Relaxed structures: AlBiSe

Sheets with different numbers of (100) layers were taken from layered AlBiSe, stacked as in the bulk. Indices refer to the conventional cell of the ordered crystal (P21/m). Each sheet stands free in vacuum, and its atoms and in-plane lattice relaxed.

AlBiSe (P21/m), relaxed in rVV10 (our DFT code):
{"group": "P2_1/m", "cell": {"a": 6.203, "b": 4.049, "c": 7.637, "beta": 106.55}, "sites": [["Al", "2e", 0.1268, 0.75, 0.6701], ["Bi", "2e", 0.1928, 0.75, 0.0442], ["Se", "2e", 0.2659, 0.25, 0.5365]]}

A sheet of AlBiSe (P21/m), 1 layer, relaxed in HSE06+D3 (VASP):
6
Lattice="3.9623 0 0 0 7.5447 0 0 0 16.162" pbc="T T F"
Se 2.972 3.921 6.508
Bi 0.991 0.017 6.972
Al 0.991 2.698 7.384
Al 2.972 4.847 8.778
Bi 2.972 7.528 9.19
Se 0.991 3.624 9.654

A sheet of AlBiSe (P21/m), 1 layer, relaxed in rVV10 (our DFT code):
6
Lattice="4.0248 0 0 0 7.6111 0 0 0 16.162" pbc="T T F"
Se 3.019 4.006 6.485
Bi 1.006 0.002 6.944
Al 1.006 2.733 7.333
Al 3.019 4.878 8.829
Bi 3.019 7.609 9.218
Se 1.006 3.605 9.677

A sheet of AlBiSe (P21/m), 1 layer, relaxed in r2SCAN+D3(BJ) (our DFT code):
6
Lattice="3.9715 0 0 0 7.5218 0 0 0 16.162" pbc="T T F"
Se 2.979 3.917 6.506
Bi 0.993 0.01 6.968
Al 0.993 2.694 7.376
Al 2.979 4.828 8.786
Bi 2.979 7.511 9.194
Se 0.993 3.605 9.656

A sheet of AlBiSe (P21/m), 2 layers, relaxed in HSE06+D3 (VASP):
12
Lattice="3.9656 0 0 0 7.5362 0 0 0 22.1107" pbc="T T F"
Se 2.974 3.858 6.385
Bi 0.991 7.484 6.893
Al 0.991 2.637 7.26
Al 2.974 4.779 8.661
Bi 2.974 7.455 9.113
Se 0.991 3.558 9.523
Se 2.974 2.232 12.588
Bi 0.991 5.871 12.998
Al 0.991 1.011 13.449
Al 2.974 3.152 14.851
Bi 2.974 5.842 15.217
Se 0.991 1.931 15.726

A sheet of AlBiSe (P21/m), 2 layers, relaxed in rVV10 (our DFT code):
12
Lattice="4.0373 0 0 0 7.6142 0 0 0 22.1107" pbc="T T F"
Se 3.028 3.98 6.448
Bi 1.009 7.575 6.987
Al 1.009 2.707 7.293
Al 3.028 4.852 8.798
Bi 3.028 7.575 9.27
Se 1.009 3.582 9.626
Se 3.028 2.268 12.485
Bi 1.009 5.889 12.841
Al 1.009 0.998 13.313
Al 3.028 3.142 14.818
Bi 3.028 5.889 15.124
Se 1.009 1.87 15.663

A sheet of AlBiSe (P21/m), 2 layers, relaxed in r2SCAN+D3(BJ) (our DFT code):
12
Lattice="3.9763 0 0 0 7.5042 0 0 0 22.1107" pbc="T T F"
Se 2.982 3.857 6.451
Bi 0.994 7.442 6.973
Al 0.994 2.634 7.313
Al 2.982 4.758 8.742
Bi 2.982 7.435 9.205
Se 0.994 3.533 9.587
Se 2.982 2.232 12.524
Bi 0.994 5.834 12.906
Al 0.994 1.007 13.369
Al 2.982 3.131 14.798
Bi 2.982 5.827 15.137
Se 0.994 1.908 15.66
